Relaxed structures: VC

Films of VC with (001) faces were cut to different thicknesses. Each has the bulk's composition, and bare surfaces. The in-plane lattice was held at the bulk's, and all atoms relaxed.

The (001) surface of VC (Fm-3m), 4.1 Å film, relaxed in r2SCAN (VASP):
4
Lattice="2.9334 0 0 0 2.9334 0 0 0 15.0579" pbc="T T F"
C 0 0 6.468
V 1.467 1.467 6.597
V 0 0 8.461
C 1.467 1.467 8.59

The (001) surface of VC (Fm-3m), 10.3 Å film, relaxed in r2SCAN (VASP):
10
Lattice="2.9334 0 0 0 2.9334 0 0 0 21.2316" pbc="T T F"
C 0 0 6.419
V 1.467 1.467 6.59
C 1.467 1.467 8.526
V 0 0 8.565
C 0 0 10.616
V 1.467 1.467 10.616
V 0 0 12.666
C 1.467 1.467 12.706
V 1.467 1.467 14.642
C 0 0 14.813

The (001) surface of VC (Fm-3m), 16.5 Å film, relaxed in r2SCAN (VASP):
16
Lattice="2.9334 0 0 0 2.9334 0 0 0 27.4053" pbc="T T F"
C 0 0 6.397
V 1.467 1.467 6.57
C 1.467 1.467 8.494
V 0 0 8.56
C 0 0 10.597
V 1.467 1.467 10.582
V 0 0 12.665
C 1.467 1.467 12.659
C 0 0 14.746
V 1.467 1.467 14.74
V 0 0 16.824
C 1.467 1.467 16.808
V 1.467 1.467 18.845
C 0 0 18.912
V 0 0 20.836
C 1.467 1.467 21.009

The (001) surface of VC (Fm-3m), 22.6 Å film, relaxed in r2SCAN (VASP):
22
Lattice="2.9334 0 0 0 2.9334 0 0 0 33.5789" pbc="T T F"
C 0 0 6.382
V 1.467 1.467 6.556
V 0 0 8.545
C 1.467 1.467 8.479
C 0 0 10.582
V 1.467 1.467 10.56
C 1.467 1.467 12.64
V 0 0 12.653
C 0 0 14.716
V 1.467 1.467 14.729
V 0 0 16.789
C 1.467 1.467 16.789
V 1.467 1.467 18.85
C 0 0 18.863
V 0 0 20.926
C 1.467 1.467 20.939
C 0 0 22.997
V 1.467 1.467 23.019
V 0 0 25.034
C 1.467 1.467 25.1
V 1.467 1.467 27.023
C 0 0 27.197

The (001) surface of VC (Fm-3m), 22.6 Å film, relaxed in PBEsol (VASP):
22
Lattice="2.9128 0 0 0 2.9128 0 0 0 33.5789" pbc="T T F"
C 0 0 6.443
V 1.456 1.456 6.616
C 1.456 1.456 8.533
V 0 0 8.589
C 0 0 10.62
V 1.456 1.456 10.595
V 0 0 12.682
C 1.456 1.456 12.666
C 0 0 14.731
V 1.456 1.456 14.739
V 0 0 16.789
C 1.456 1.456 16.789
C 0 0 18.848
V 1.456 1.456 18.84
V 0 0 20.897
C 1.456 1.456 20.913
C 0 0 22.959
V 1.456 1.456 22.984
V 0 0 24.99
C 1.456 1.456 25.046
V 1.456 1.456 26.963
C 0 0 27.136
